Relaxed structures: TiTa2NbC4

Films of TiTa2NbC4 with (100) faces were cut to different thicknesses. Each has the bulk's composition, and bare surfaces. The in-plane lattice was held at the bulk's, and all atoms relaxed.

TiTa2NbC4 (I-4m2), relaxed in r2SCAN:
{"group": "I-4m2", "cell": {"a": 4.44, "c": 8.864}, "sites": [["C", "4e", 0, 0, 0.2524], ["C", "4f", 0, 0.5, 0.0019], ["Nb", "2d", 0, 0.5, 0.75], ["Ta", "2a", 0, 0, 0], ["Ta", "2c", 0, 0.5, 0.25], ["Ti", "2b", 0, 0, 0.5]]}

TiTa2NbC4 (I-4m2), relaxed in PBEsol:
{"group": "I-4m2", "cell": {"a": 4.413, "c": 8.809}, "sites": [["C", "4e", 0, 0, 0.2527], ["C", "4f", 0, 0.5, 0.0014], ["Nb", "2d", 0, 0.5, 0.75], ["Ta", "2a", 0, 0, 0], ["Ta", "2c", 0, 0.5, 0.25], ["Ti", "2b", 0, 0, 0.5]]}

The (100) surface of TiTa2NbC4 (I-4m2), 4.4 Å film, relaxed in r2SCAN:
16
Lattice="8.864 0 0 0 4.4398 0 0 0 15.2064" pbc="T T F"
C 4.448 0 6.431
C 8.848 0 6.538
C 2.2 2.22 6.485
C 6.667 2.22 6.467
Nb 2.226 0 6.583
Ta 6.639 0 6.607
Ta 4.443 2.22 6.585
Ti 8.85 2.22 6.603
Ta 0.011 0 8.622
Ti 4.418 0 8.604
Ta 2.207 2.22 8.599
Nb 6.658 2.22 8.623
C 2.235 0 8.739
C 6.632 0 8.721
C 4.416 2.22 8.669
C 0.016 2.22 8.775

The (100) surface of TiTa2NbC4 (I-4m2), 4.4 Å film, relaxed in PBEsol:
16
Lattice="8.8086 0 0 0 4.4131 0 0 0 15.2064" pbc="T T F"
C 4.416 0 6.427
C 8.797 0 6.529
C 2.183 2.207 6.487
C 6.628 2.207 6.469
Nb 2.21 0 6.589
Ta 6.6 0 6.607
Ta 4.413 2.207 6.589
Ti 8.797 2.207 6.612
Ta 0.009 0 8.618
Ti 4.393 0 8.594
Ta 2.195 2.207 8.599
Nb 6.614 2.207 8.618
C 2.224 0 8.737
C 6.587 0 8.719
C 4.393 2.207 8.677
C 0.012 2.207 8.779

The (100) surface of TiTa2NbC4 (I-4m2), 6.6 Å film, relaxed in r2SCAN:
24
Lattice="8.864 0 0 0 4.4398 0 0 0 17.4128" pbc="T T F"
C 2.207 2.22 6.445
C 6.658 2.22 6.42
C 4.447 0 6.463
C 8.85 0 6.47
Nb 2.205 0 6.622
Ta 6.656 0 6.629
Ta 4.436 2.22 6.642
Ti 8.86 2.22 6.604
C 2.234 0 8.706
Ti 4.434 0 8.706
C 6.628 0 8.706
Ta 8.86 0 8.706
C 0.014 2.22 8.706
Ta 2.173 2.22 8.706
C 4.42 2.22 8.706
Nb 6.695 2.22 8.706
Nb 2.205 0 10.79
Ta 6.656 0 10.783
Ta 4.436 2.22 10.771
Ti 8.86 2.22 10.808
C 4.447 0 10.949
C 8.85 0 10.943
C 2.207 2.22 10.967
C 6.658 2.22 10.993

The (100) surface of TiTa2NbC4 (I-4m2), 6.6 Å film, relaxed in PBEsol:
24
Lattice="8.8086 0 0 0 4.4131 0 0 0 17.4128" pbc="T T F"
C 6.622 2.207 6.433
C 4.415 0 6.47
C 8.798 0 6.478
C 2.188 2.207 6.454
Nb 2.193 0 6.632
Ta 6.613 0 6.637
Ta 4.407 2.207 6.648
Ti 8.806 2.207 6.619
C 2.222 0 8.706
Ti 4.406 0 8.706
C 6.585 0 8.706
Ta 8.806 0 8.706
C 0.01 2.207 8.706
Ta 2.167 2.207 8.706
C 4.395 2.207 8.706
Nb 6.645 2.207 8.706
Nb 2.193 0 10.781
Ta 6.613 0 10.776
Ta 4.407 2.207 10.765
Ti 8.806 2.207 10.794
C 4.415 0 10.943
C 8.798 0 10.935
C 2.188 2.207 10.958
C 6.622 2.207 10.98

The (100) surface of TiTa2NbC4 (I-4m2), 8.8 Å film, relaxed in r2SCAN:
32
Lattice="8.864 0 0 0 4.4398 0 0 0 19.6192" pbc="T T F"
C 4.448 0 6.444
C 6.664 2.22 6.441
C 8.848 0 6.48
C 2.202 2.22 6.456
Nb 2.203 0 6.602
Ta 6.659 0 6.615
Ta 4.438 2.22 6.62
Ti 8.856 2.22 6.614
C 2.235 0 8.643
Ti 4.427 0 8.748
C 6.63 0 8.656
C 0.015 2.22 8.684
C 4.418 2.22 8.655
Ta 0.005 0 8.767
Ta 2.197 2.22 8.753
Nb 6.667 2.22 8.775
Nb 2.235 0 10.844
C 4.447 0 10.935
Ta 6.629 0 10.866
Ta 4.437 2.22 10.852
Ti 8.859 2.22 10.871
C 8.85 0 10.964
C 2.198 2.22 10.963
C 6.667 2.22 10.976
Ta 0.006 0 12.999
Ti 4.424 0 13.005
Ta 2.227 2.22 13.004
Nb 6.635 2.22 13.017
C 4.416 2.22 13.139
C 2.232 0 13.178
C 6.634 0 13.163
C 0.016 2.22 13.176

The (100) surface of TiTa2NbC4 (I-4m2), 8.8 Å film, relaxed in PBEsol:
32
Lattice="8.8086 0 0 0 4.4131 0 0 0 19.6192" pbc="T T F"
C 4.417 0 6.457
C 8.797 0 6.493
C 2.185 2.207 6.47
C 6.625 2.207 6.457
Nb 2.191 0 6.62
Ta 6.616 0 6.629
Ta 4.408 2.207 6.634
Ti 8.803 2.207 6.634
C 2.224 0 8.658
C 6.585 0 8.668
C 0.011 2.207 8.697
C 4.394 2.207 8.667
Ta 0.003 0 8.767
Ti 4.401 0 8.754
Ta 2.184 2.207 8.756
Nb 6.625 2.207 8.773
Nb 2.221 0 10.847
C 4.416 0 10.923
Ta 6.588 0 10.863
Ta 4.408 2.207 10.852
Ti 8.805 2.207 10.865
C 8.798 0 10.952
C 2.181 2.207 10.951
C 6.628 2.207 10.961
Ta 0.004 0 12.986
Ti 4.398 0 12.986
Ta 2.211 2.207 12.991
Nb 6.596 2.207 12.999
C 6.589 0 13.149
C 4.392 2.207 13.126
C 2.221 0 13.162
C 0.012 2.207 13.162

The (100) surface of TiTa2NbC4 (I-4m2), 11.0 Å film, relaxed in r2SCAN:
40
Lattice="8.864 0 0 0 4.4398 0 0 0 21.8255" pbc="T T F"
C 2.21 2.22 6.431
C 6.657 2.22 6.411
C 4.447 0 6.451
C 8.848 0 6.458
Nb 2.208 0 6.591
Ta 6.655 0 6.605
Ta 4.437 2.22 6.611
Ti 8.856 2.22 6.583
Ta 0.006 0 8.735
C 2.236 0 8.683
Ti 4.425 0 8.738
C 6.628 0 8.685
C 0.014 2.22 8.695
Ta 2.182 2.22 8.697
C 4.418 2.22 8.677
Nb 6.684 2.22 8.7
Nb 2.225 0 10.913
C 4.45 0 10.913
Ta 6.64 0 10.913
C 8.844 0 10.913
C 2.202 2.22 10.913
Ta 4.434 2.22 10.913
C 6.663 2.22 10.913
Ti 8.859 2.22 10.913
Ta 0.006 0 13.091
C 2.236 0 13.142
Ti 4.425 0 13.088
C 6.628 0 13.14
C 0.014 2.22 13.13
Ta 2.182 2.22 13.128
C 4.418 2.22 13.148
Nb 6.684 2.22 13.125
Nb 2.208 0 15.235
Ta 6.655 0 15.221
Ta 4.437 2.22 15.214
Ti 8.856 2.22 15.243
C 4.447 0 15.375
C 8.848 0 15.368
C 2.21 2.22 15.395
C 6.657 2.22 15.415

The (100) surface of TiTa2NbC4 (I-4m2), 11.0 Å film, relaxed in PBEsol:
40
Lattice="8.8086 0 0 0 4.4131 0 0 0 21.8255" pbc="T T F"
C 6.619 2.207 6.437
C 4.416 0 6.466
C 8.796 0 6.478
C 2.191 2.207 6.454
Nb 2.196 0 6.616
Ta 6.612 0 6.626
Ta 4.408 2.207 6.631
Ti 8.804 2.207 6.614
Ta 0.005 0 8.744
C 2.225 0 8.7
Ti 4.398 0 8.748
C 6.584 0 8.7
C 0.011 2.207 8.711
Ta 2.175 2.207 8.712
C 4.394 2.207 8.692
Nb 6.636 2.207 8.715
Nb 2.209 0 10.913
C 4.418 0 10.913
Ta 6.6 0 10.913
C 8.794 0 10.913
C 2.185 2.207 10.913
Ta 4.406 2.207 10.913
C 6.624 2.207 10.913
Ti 8.806 2.207 10.913
Ta 0.005 0 13.082
C 2.225 0 13.126
Ti 4.398 0 13.077
C 6.584 0 13.126
C 0.011 2.207 13.115
Ta 2.175 2.207 13.113
C 4.394 2.207 13.133
Nb 6.636 2.207 13.11
Nb 2.196 0 15.209
Ta 6.612 0 15.199
Ta 4.408 2.207 15.194
Ti 8.804 2.207 15.212
C 8.796 0 15.347
C 4.416 0 15.359
C 2.191 2.207 15.371
C 6.619 2.207 15.388
